Relaxed structures: MgSnO3

The amount of Al in MgSnO3 was varied, by putting it in place of one Sn atom in cells of 40 and 20 atoms. In each cell the atoms and the lattice relaxed.

Al substituting for Sn in MgSnO3 (R-3), 12.5% Al, spin-polarized, relaxed in r2SCAN:
{"group": "R3", "cell": {"a": 10.454, "c": 14.059}, "sites": [["Al", "3a", 0, 0, 0.8463], ["Mg", "3a", 0, 0, 0.3575], ["Mg", "3a", 0, 0, 0.6466], ["Mg", "9b", 0.0019, 0.5001, 0.3572], ["Mg", "9b", 0.0054, 0.503, 0.6422], ["O", "9b", 0.0017, 0.8495, 0.2487], ["O", "9b", 0.0028, 0.352, 0.2504], ["O", "9b", 0.0035, 0.1466, 0.7541], ["O", "9b", 0.0168, 0.1819, 0.0847], ["O", "9b", 0.017, 0.8291, 0.5833], ["O", "9b", 0.0174, 0.6822, 0.084], ["O", "9b", 0.1609, 0.4823, 0.0855], ["O", "9b", 0.1659, 0.1526, 0.9099], ["Sn", "3a", 0, 0, 0.1478], ["Sn", "9b", 0.167, 0.3349, 0.1856], ["Sn", "9b", 0.1707, 0.8293, 0.4815]]}

Al substituting for Sn in MgSnO3 (R-3), 12.5% Al, spin-polarized, relaxed in PBEsol:
{"group": "R3", "cell": {"a": 10.48, "c": 14.063}, "sites": [["Al", "3a", 0, 0, 0.8469], ["Mg", "3a", 0, 0, 0.3578], ["Mg", "3a", 0, 0, 0.6463], ["Mg", "9b", 0.0013, 0.4999, 0.3572], ["Mg", "9b", 0.0057, 0.5035, 0.6417], ["O", "9b", 0.0016, 0.8498, 0.2491], ["O", "9b", 0.0028, 0.3521, 0.2508], ["O", "9b", 0.0042, 0.1465, 0.7541], ["O", "9b", 0.0173, 0.1823, 0.0844], ["O", "9b", 0.0173, 0.8294, 0.5836], ["O", "9b", 0.0178, 0.6825, 0.0837], ["O", "9b", 0.1608, 0.4819, 0.0851], ["O", "9b", 0.1665, 0.1521, 0.9106], ["Sn", "3a", 0, 0, 0.1475], ["Sn", "9b", 0.1671, 0.335, 0.1859], ["Sn", "9b", 0.1708, 0.3417, 0.4811]]}

Al substituting for Sn in MgSnO3 (R-3), 25% Al, spin-polarized, relaxed in r2SCAN:
20
Lattice="2.591 4.4878 0 2.591 -4.4878 0 -2.591 1.4959 -9.3443" pbc="T T T"
Mg 0 0 -8.995
O 1.077 -1.488 -8.093
O 0.75 1.677 -8.093
O 0.764 4.299 -8.093
Sn 2.591 1.496 -7.251
Al 0 2.992 -6.813
O 1.899 0.019 -5.896
O -0.966 1.635 -5.896
O 1.658 2.834 -5.896
Mg 0 0 -5.067
Mg 2.591 1.496 -4.378
O 0.786 -1.345 -3.503
O 3.624 -0.008 -3.503
O 0.772 1.353 -3.503
Sn 2.591 -1.496 -2.614
Sn 0 0 -2.076
O 1.827 -2.855 -1.169
O 1.796 -0.155 -1.169
O 1.559 3.01 -1.169
Mg 2.591 1.496 -0.265

Al substituting for Sn in MgSnO3 (R-3), 25% Al, spin-polarized, relaxed in PBEsol:
20
Lattice="2.5974 4.4988 0 2.5974 -4.4988 0 -2.5974 1.4996 -9.3495" pbc="T T T"
Mg 0 0 -8.996
O 1.084 -1.488 -8.099
O 0.747 1.683 -8.099
O 0.766 4.304 -8.099
Sn 2.597 1.5 -7.257
Al 0 2.999 -6.809
O 1.906 0.021 -5.895
O -0.971 1.64 -5.895
O 1.663 2.838 -5.895
Mg 0 0 -5.08
Mg 2.597 1.5 -4.383
O 0.785 -1.346 -3.51
O 3.637 -0.007 -3.51
O 0.773 1.352 -3.51
Sn 2.597 -1.5 -2.623
Sn 0 0 -2.073
O 1.833 -2.859 -1.165
O 1.803 -0.158 -1.165
O 1.559 3.017 -1.165
Mg 2.597 1.5 -0.269
